Relaxed structures: BiIn2SbTe6

One point defect at a time was put into a sheet of BiIn2SbTe6: Te vacancy (site 1 of 6); In-on-Te antisite (site 4 of 6); Te vacancy (site 5 of 6). The perfect cell has 20 atoms. Its lattice was held, and the atoms relaxed.

A sheet of BiIn2SbTe6, relaxed in r2SCAN:
20
Lattice="-4.3262 7.4518 0 -4.3262 -7.4518 0 0 0 20.3152" pbc="T T F"
Te -4.326 -2.552 6.586
Te -6.489 1.156 6.581
Te -2.163 1.156 6.581
Te -4.326 4.9 6.586
In -4.326 -5.047 8.012
In -4.326 2.405 8.012
In -6.489 -1.326 8.061
In -2.163 -1.326 8.061
Te -4.326 -7.373 10.017
Te -6.489 -3.662 10
Te -2.163 -3.662 10
Te -4.326 0.079 10.017
Bi -4.326 -2.453 12.041
Bi -4.326 4.999 12.041
Sb -6.489 1.253 12.053
Sb -2.163 1.253 12.053
Te -4.326 -4.976 13.737
Te -4.326 2.476 13.737
Te -6.489 -1.102 13.769
Te -2.163 -1.102 13.769

A sheet of BiIn2SbTe6, relaxed in PBEsol:
20
Lattice="-4.263 7.3771 0 -4.263 -7.3771 0 0 0 20.3152" pbc="T T F"
Te -4.263 -2.459 6.603
Te -6.395 1.213 6.606
Te -2.132 1.213 6.606
Te -4.263 4.918 6.603
In -4.263 -4.921 8.056
In -6.395 -1.245 8.092
In -2.132 -1.245 8.092
In -4.263 2.456 8.056
Te -4.263 -7.36 10.016
Te -4.263 0.017 10.016
Te -6.395 3.686 9.999
Te -2.132 3.686 9.999
Bi -4.263 -2.447 12.031
Sb -6.395 1.221 11.996
Sb -2.132 1.221 11.996
Bi -4.263 4.93 12.031
Te -4.263 -4.997 13.705
Te -4.263 2.38 13.705
Te -6.395 -1.134 13.753
Te -2.132 -1.134 13.753

A sheet of BiIn2SbTe6, relaxed in r2SCAN+rVV10:
20
Lattice="-4.2898 7.4091 0 -4.2898 -7.4091 0 0 0 20.3152" pbc="T T F"
Te -4.29 -2.472 6.588
Te -6.435 1.207 6.587
Te -2.145 1.207 6.587
Te -4.29 4.937 6.588
In -4.29 -4.951 8.024
In -4.29 2.458 8.024
In -6.435 -1.26 8.081
In -2.145 -1.26 8.081
Te -4.29 -7.379 10.012
Te -6.435 -3.697 9.99
Te -2.145 -3.697 9.99
Te -4.29 0.03 10.012
Bi -4.29 -2.456 12.029
Sb -6.435 1.223 12.043
Sb -2.145 1.223 12.043
Bi -4.29 4.953 12.029
Te -4.29 -4.997 13.734
Te -4.29 2.412 13.734
Te -6.435 -1.15 13.768
Te -2.145 -1.15 13.768

A neutral Te vacancy (site 1 of 6) in a sheet of BiIn2SbTe6, 20-atom cell, relaxed in r2SCAN:
19
Lattice="-4.3262 7.4518 0 -4.3262 -7.4518 0 0 0 20.3152" pbc="T T F"
Te -6.464 0.578 6.389
Te -2.188 0.578 6.389
Te -4.326 4.587 6.695
In -4.326 -4.791 7.305
In -4.326 1.93 7.637
In -6.817 -1.292 8.423
In -1.836 -1.292 8.423
Te -6.419 -3.578 10.033
Te -2.234 -3.578 10.033
Te -4.326 0.256 10.037
Te -4.326 -7.191 10.074
Bi -4.326 -2.392 11.984
Bi -4.326 5.157 11.988
Sb -6.426 1.361 12.25
Sb -2.226 1.361 12.25
Te -4.326 -4.771 13.804
Te -6.51 -0.989 13.823
Te -2.143 -0.989 13.823
Te -4.326 2.638 13.851

A neutral Te vacancy (site 1 of 6) in a sheet of BiIn2SbTe6, 20-atom cell, relaxed in PBEsol:
19
Lattice="-4.263 7.3771 0 -4.263 -7.3771 0 0 0 20.3152" pbc="T T F"
Te -6.356 0.703 6.484
Te -2.171 0.703 6.484
Te -4.263 4.693 6.673
In -4.263 -4.75 7.533
In -4.263 2.095 7.79
In -6.672 -1.257 8.433
In -1.854 -1.257 8.433
Te -6.366 -3.634 9.988
Te -2.16 -3.634 9.988
Te -4.263 0.144 10.039
Te -4.263 -7.088 10.077
Bi -4.263 5.045 11.93
Bi -4.263 -2.408 11.968
Sb -6.334 1.32 12.159
Sb -2.192 1.32 12.159
Te -4.263 -4.82 13.756
Te -6.396 -1.039 13.761
Te -2.13 -1.039 13.761
Te -4.263 2.609 13.795

A neutral Te vacancy (site 1 of 6) in a sheet of BiIn2SbTe6, 20-atom cell, relaxed in r2SCAN+rVV10:
19
Lattice="-4.2898 7.4091 0 -4.2898 -7.4091 0 0 0 20.3152" pbc="T T F"
Te -6.428 0.672 6.439
Te -2.151 0.672 6.439
Te -4.29 4.652 6.692
In -4.29 -4.656 7.315
In -4.29 2.018 7.688
In -6.719 -1.258 8.439
In -1.86 -1.258 8.439
Te -6.382 -3.613 10.002
Te -2.198 -3.613 10.002
Te -4.29 0.182 10.01
Te -4.29 -7.161 10.099
Bi -4.29 -2.416 11.964
Bi -4.29 5.082 11.955
Sb -6.374 1.317 12.236
Sb -2.205 1.317 12.236
Te -4.29 -4.802 13.792
Te -6.446 -1.041 13.807
Te -2.133 -1.041 13.807
Te -4.29 2.597 13.85

A neutral In-on-Te antisite (site 4 of 6) in a sheet of BiIn2SbTe6, 20-atom cell, relaxed in r2SCAN:
20
Lattice="-4.3262 7.4518 0 -4.3262 -7.4518 0 0 0 20.3152" pbc="T T F"
Te -6.489 1.503 6.439
Te -4.298 -2.14 6.506
Te -2.163 1.673 6.526
Te -4.354 5.311 6.506
In -6.489 -0.909 7.921
In -2.163 -0.778 7.917
In -4.304 -4.605 7.98
In -4.348 2.847 7.98
In -6.489 3.2 9.933
Te -4.28 -0.224 10.069
Te -4.373 7.228 10.069
Te -2.163 3.562 10.166
Bi -4.218 -2.7 12.004
Bi -4.434 4.752 12.004
Sb -2.163 1.042 12.06
Sb -6.489 1.08 12.335
Te -6.489 -1.466 13.712
Te -4.343 -5.278 13.863
Te -2.163 -1.37 13.864
Te -4.309 2.174 13.863

A neutral In-on-Te antisite (site 4 of 6) in a sheet of BiIn2SbTe6, 20-atom cell, relaxed in PBEsol:
20
Lattice="-4.263 7.3771 0 -4.263 -7.3771 0 0 0 20.3152" pbc="T T F"
Te -6.395 1.142 6.457
Te -2.132 1.522 6.514
Te -4.197 -2.244 6.596
Te -4.329 5.134 6.596
In -4.164 -4.781 7.936
In -4.362 2.596 7.936
In -2.132 -0.857 8.022
In -6.395 -1.198 8.122
In -6.395 3.253 9.929
Te -2.132 3.645 10.047
Te -4.244 -0.055 10.084
Te -4.282 7.322 10.084
Bi -4.158 -2.569 11.967
Sb -2.132 1.16 12.026
Bi -4.368 4.808 11.967
Sb -6.395 1.164 12.269
Te -6.395 -1.333 13.698
Te -4.302 -5.072 13.83
Te -2.132 -1.19 13.805
Te -4.224 2.306 13.83

A neutral In-on-Te antisite (site 4 of 6) in a sheet of BiIn2SbTe6, 20-atom cell, relaxed in r2SCAN+rVV10:
20
Lattice="-4.2898 7.4091 0 -4.2898 -7.4091 0 0 0 20.3152" pbc="T T F"
Te -6.435 1.386 6.449
Te -4.254 -2.178 6.529
Te -2.145 1.627 6.525
Te -4.325 5.231 6.529
In -2.145 -0.806 7.932
In -4.238 -4.651 7.979
In -6.435 -1.003 7.994
In -4.342 2.758 7.979
In -6.435 3.22 9.95
Te -4.248 -0.175 10.065
Te -2.145 3.588 10.115
Te -4.332 7.234 10.065
Bi -4.176 -2.652 11.983
Bi -4.404 4.757 11.983
Sb -2.145 1.081 12.054
Sb -6.435 1.101 12.311
Te -6.435 -1.412 13.714
Te -2.145 -1.31 13.849
Te -4.31 -5.194 13.856
Te -4.27 2.215 13.856

A neutral Te vacancy (site 5 of 6) in a sheet of BiIn2SbTe6, 20-atom cell, relaxed in r2SCAN:
19
Lattice="-4.3262 7.4518 0 -4.3262 -7.4518 0 0 0 20.3152" pbc="T T F"
Te -2.167 0.82 6.271
Te -6.494 0.818 6.399
Te -4.273 -2.755 6.661
Te -4.388 4.697 6.661
In -4.363 -5.359 7.683
In -4.299 2.093 7.683
In -6.494 -1.561 8.046
In -2.167 -1.357 8.207
Te -4.424 -7.066 9.986
Te -4.238 0.386 9.986
Te -2.167 -3.492 10.163
Te -6.494 -3.496 10.262
Sb -2.167 1.157 11.928
Bi -4.352 -2.351 12.078
Bi -4.309 5.1 12.078
Sb -6.494 1.497 12.345
Te -4.331 -4.727 13.814
Te -4.331 2.725 13.814
Te -6.494 -0.88 13.92

A neutral Te vacancy (site 5 of 6) in a sheet of BiIn2SbTe6, 20-atom cell, relaxed in PBEsol:
19
Lattice="-4.263 7.3771 0 -4.263 -7.3771 0 0 0 20.3152" pbc="T T F"
Te -6.399 0.919 6.479
Te -2.136 1.015 6.466
Te -4.253 -2.614 6.668
Te -4.281 4.763 6.668
In -4.227 -5.153 7.878
In -4.308 2.224 7.878
In -2.136 -1.31 8.136
In -6.399 -1.423 8.177
Te -4.319 -7.123 10.026
Te -2.136 -3.557 10.032
Te -4.216 0.254 10.026
Te -6.399 -3.589 10.225
Bi -4.27 -2.37 12.012
Sb -2.136 1.109 12.035
Bi -4.265 5.007 12.012
Sb -6.399 1.403 12.086
Te -4.28 -4.801 13.715
Te -4.255 2.576 13.715
Te -6.399 -0.947 13.75

A neutral Te vacancy (site 5 of 6) in a sheet of BiIn2SbTe6, 20-atom cell, relaxed in r2SCAN+rVV10:
19
Lattice="-4.2898 7.4091 0 -4.2898 -7.4091 0 0 0 20.3152" pbc="T T F"
Te -2.149 0.895 6.34
Te -6.439 0.867 6.434
Te -4.258 -2.69 6.665
Te -4.331 4.719 6.665
In -4.305 -5.264 7.763
In -4.283 2.145 7.763
In -6.439 -1.488 8.106
In -2.149 -1.335 8.184
Te -4.37 -7.078 9.997
Te -4.219 0.331 9.997
Te -2.149 -3.519 10.102
Te -6.439 -3.516 10.24
Bi -4.302 -2.358 12.049
Sb -2.149 1.118 11.979
Bi -4.287 5.051 12.049
Sb -6.439 1.451 12.247
Te -4.301 -4.749 13.774
Te -4.287 2.66 13.774
Te -6.439 -0.913 13.856
